Relaxed structures: GdZn2SiGe

The Si and Ge atoms of GdZn2SiGe were arranged in different patterns on the sites that they share. All patterns used one cell of 10 atoms with 4 of these sites, and the atoms and the lattice relaxed.

GdZn2SiGe (P4/mmm), spin-polarized, relaxed in PBEsol (VASP):
{"group": "P4/mmm", "cell": {"a": 4.009, "c": 11.006}, "sites": [["Gd", "1a", 0, 0, 0], ["Gd", "1d", 0.5, 0.5, 0.5], ["Ge", "2h", 0.5, 0.5, 0.116], ["Si", "2g", 0, 0, 0.3935], ["Zn", "4i", 0, 0.5, 0.2599]]}

GdZn2SiGe (I4mm), spin-polarized, relaxed in PBEsol (VASP):
{"group": "I4mm", "cell": {"a": 4.008, "c": 11.003}, "sites": [["Gd", "2a", 0, 0, 0.9931], ["Ge", "2a", 0, 0, 0.3813], ["Si", "2a", 0, 0, 0.6032], ["Zn", "4b", 0, 0.5, 0.2364]]}
